Relaxed structures: HfTiO4

Films of HfTiO4 with (010) faces were cut to different thicknesses. Each has the bulk's composition, and bare surfaces. Indices refer to the conventional cell of the ordered crystal (P21/m). The in-plane lattice was held at the bulk's, and all atoms relaxed.

HfTiO4 (P21/m), relaxed in PBE (VASP):
{"group": "P2_1/m", "cell": {"a": 6.103, "b": 3.637, "c": 6.915, "beta": 111.71}, "sites": [["Hf", "2e", 0.2279, 0.25, 0.2053], ["O", "2e", 0.0807, 0.25, 0.885], ["O", "2e", 0.1497, 0.25, 0.4665], ["O", "2e", 0.3801, 0.75, 0.287], ["O", "2e", 0.4202, 0.75, 0.8215], ["Ti", "2e", 0.3044, 0.25, 0.7357]]}

The (010) surface of HfTiO4 (P21/m), 3.6 Å film, relaxed in PBE (VASP):
12
Lattice="6.9633 0.0091 0 -2.2705 5.6126 0 0 0 14.8214" pbc="T T F"
O 0.483 2.648 6.12
O 3.96 2.419 6.275
O 2.076 4.967 6.64
O -1.332 4.988 6.686
Ti 0.44 4.224 7.085
Hf 3.873 4.206 7.21
Hf 0.82 1.415 7.611
Ti 4.253 1.398 7.737
O 6.025 0.633 8.136
O 2.616 0.655 8.182
O 0.733 3.203 8.547
O 4.21 2.974 8.702

The (010) surface of HfTiO4 (P21/m), 5.5 Å film, relaxed in PBE (VASP):
18
Lattice="6.9633 0.0091 0 -2.2705 5.6126 0 0 0 16.6428" pbc="T T F"
O -1.136 4.722 5.912
O 2.187 4.671 5.915
O 0.635 2.259 6.368
Ti 0.494 4.043 6.446
O 4.633 2.403 6.749
Hf 3.994 4.316 6.651
O 6.473 0.052 8.321
O 2.478 0.755 8.321
Hf 0.746 1.682 8.321
Ti 3.95 1.823 8.321
O 3.004 3.451 8.321
O 0.302 3.804 8.321
O 4.633 2.403 9.894
Hf 3.994 4.316 9.992
Ti 0.494 4.043 10.197
O 0.635 2.259 10.275
O -1.136 4.722 10.731
O 2.187 4.671 10.728

The (010) surface of HfTiO4 (P21/m), 7.3 Å film, relaxed in PBE (VASP):
24
Lattice="6.9633 0.0091 0 -2.2705 5.6126 0 0 0 18.4642" pbc="T T F"
O 0.332 2.944 6.049
O 1.949 5.151 6.137
O 4.151 2.848 6.376
O -1.43 5.512 6.477
Ti 0.313 4.619 6.726
Hf 3.732 4.721 6.872
Hf 0.718 1.799 7.652
O 2.621 1.078 7.831
O 5.828 1.024 7.89
Ti 4.171 1.986 7.982
O 0.496 3.8 8.384
O 3.856 3.823 8.661
O 0.837 1.799 9.803
O 4.197 1.822 10.08
Ti 0.522 3.635 10.482
O 2.071 4.543 10.633
O -1.135 4.597 10.574
Hf 3.975 3.823 10.812
Hf 0.961 0.901 11.592
Ti 4.38 1.002 11.739
O 6.122 0.11 11.988
O 0.542 2.773 12.088
O 2.744 0.471 12.327
O 4.361 2.678 12.415
